Relaxed structures: Sr2AlBiO6

In Sr2AlBiO6, every Bi atom was replaced by V, As, Sb or Ta. Each began in the structure of Sr2AlBiO6, and the atoms and the lattice relaxed within its symmetry.

Sr2AlBiO6 (I4/m), relaxed in PBEsol (our DFT code):
{"group": "I4/m", "cell": {"a": 5.554, "c": 8.09}, "sites": [["Al", "2b", 0, 0, 0.5], ["Bi", "2a", 0, 0, 0], ["O", "4e", 0, 0, 0.2591], ["O", "8h", 0.1896, 0.713, 0.5], ["Sr", "4d", 0, 0.5, 0.25]]}

Sr2AlBiO6 (I4/m), relaxed in vdW-DF-cx (VASP):
{"group": "I4/m", "cell": {"a": 5.578, "c": 8.149}, "sites": [["Al", "2b", 0, 0, 0.5], ["Bi", "2a", 0, 0, 0], ["O", "4e", 0, 0, 0.2598], ["O", "8h", 0.1874, 0.7131, 0.5], ["Sr", "4d", 0, 0.5, 0.25]]}

Sr2AlBiO6 (I4/m), relaxed in SCAN0 (VASP):
{"group": "I4/m", "cell": {"a": 5.532, "c": 7.97}, "sites": [["Al", "2b", 0, 0, 0.5], ["Bi", "2a", 0, 0, 0], ["O", "4e", 0, 0, 0.2584], ["O", "8h", 0.2028, 0.7224, 0.5], ["Sr", "4d", 0, 0.5, 0.25]]}

Sr2AlVO6 (Fm-3m), relaxed in vdW-DF-cx (VASP):
{"group": "Fm-3m", "cell": {"a": 7.599}, "sites": [["Al", "4b", 0, 0, 0.5], ["O", "24e", 0, 0, 0.2484], ["Sr", "8c", 0.25, 0.25, 0.25], ["V", "4a", 0, 0, 0]]}

Sr2AlVO6 (Fm-3m), relaxed in SCAN0 (VASP):
{"group": "Fm-3m", "cell": {"a": 7.534}, "sites": [["Al", "4b", 0, 0, 0.5], ["O", "24e", 0, 0, 0.2472], ["Sr", "8c", 0.25, 0.25, 0.25], ["V", "4a", 0, 0, 0]]}

Sr2AlAsO6 (Fm-3m), relaxed in vdW-DF-cx (VASP):
{"group": "Fm-3m", "cell": {"a": 7.568}, "sites": [["Al", "4b", 0, 0, 0.5], ["As", "4a", 0, 0, 0], ["O", "24e", 0, 0, 0.2458], ["Sr", "8c", 0.25, 0.25, 0.25]]}

Sr2AlAsO6 (Fm-3m), relaxed in HSE06 (our DFT code):
{"group": "Fm-3m", "cell": {"a": 7.527}, "sites": [["Al", "4b", 0, 0, 0.5], ["As", "4a", 0, 0, 0], ["O", "24e", 0, 0, 0.244], ["Sr", "8c", 0.25, 0.25, 0.25]]}

Sr2AlAsO6 (started in Fm-3m), relaxed in SCAN0 (VASP):
{"group": "I4/mmm", "cell": {"a": 5.292, "c": 7.486}, "sites": [["Al", "2b", 0, 0, 0.5], ["As", "2a", 0, 0, 0], ["O", "4e", 0, 0, 0.244], ["O", "8h", 0.2441, 0.2441, 0], ["Sr", "4d", 0, 0.5, 0.25]]}

Sr2AlSbO6 (I4/m), relaxed in PBEsol (our DFT code):
{"group": "I4/m", "cell": {"a": 5.473, "c": 7.817}, "sites": [["Al", "2b", 0, 0, 0.5], ["O", "4e", 0, 0, 0.2536], ["O", "8h", 0.2183, 0.727, 0.5], ["Sb", "2a", 0, 0, 0], ["Sr", "4d", 0, 0.5, 0.25]]}

Sr2AlSbO6 (I4/m), relaxed in vdW-DF-cx (VASP):
{"group": "I4/m", "cell": {"a": 5.493, "c": 7.838}, "sites": [["Al", "2b", 0, 0, 0.5], ["O", "4e", 0, 0, 0.2539], ["O", "8h", 0.2203, 0.7294, 0.5], ["Sb", "2a", 0, 0, 0], ["Sr", "4d", 0, 0.5, 0.25]]}

Sr2AlSbO6 (I4/m), relaxed in r2SCAN (our DFT code):
{"group": "I4/m", "cell": {"a": 5.49, "c": 7.786}, "sites": [["Al", "2b", 0, 0, 0.5], ["O", "4e", 0, 0, 0.2534], ["O", "8h", 0.2318, 0.739, 0.5], ["Sb", "2a", 0, 0, 0], ["Sr", "4d", 0, 0.5, 0.25]]}

Sr2AlSbO6 (I4/m), relaxed in HSE06 (our DFT code):
{"group": "I4/m", "cell": {"a": 5.481, "c": 7.777}, "sites": [["Al", "2b", 0, 0, 0.5], ["O", "4e", 0, 0, 0.253], ["O", "8h", 0.2312, 0.7376, 0.5], ["Sb", "2a", 0, 0, 0], ["Sr", "4d", 0, 0.5, 0.25]]}

Sr2AlTaO6 (I4/m), relaxed in vdW-DF-cx (VASP):
{"group": "I4/m", "cell": {"a": 5.509, "c": 7.796}, "sites": [["Al", "2b", 0, 0, 0.5], ["O", "4e", 0, 0, 0.2546], ["O", "8h", 0.2374, 0.7467, 0.5], ["Sr", "4d", 0, 0.5, 0.25], ["Ta", "2a", 0, 0, 0]]}

Sr2AlTaO6 (I4/m), held on the lattice of Sr2AlBiO6, relaxed in PBEsol (our DFT code):
{"group": "I4/m", "cell": {"a": 5.554, "c": 8.09}, "sites": [["Al", "2b", 0, 0, 0.5], ["O", "4e", 0, 0, 0.2497], ["O", "8h", 0.2326, 0.7407, 0.5], ["Sr", "4d", 0, 0.5, 0.25], ["Ta", "2a", 0, 0, 0]]}

Sr2AlTaO6 (I4/m), held on the lattice of Sr2AlBiO6, relaxed in vdW-DF-cx (VASP):
{"group": "I4/m", "cell": {"a": 5.578, "c": 8.15}, "sites": [["Al", "2b", 0, 0, 0.5], ["O", "4e", 0, 0, 0.2494], ["O", "8h", 0.2358, 0.7443, 0.5], ["Sr", "4d", 0, 0.5, 0.25], ["Ta", "2a", 0, 0, 0]]}
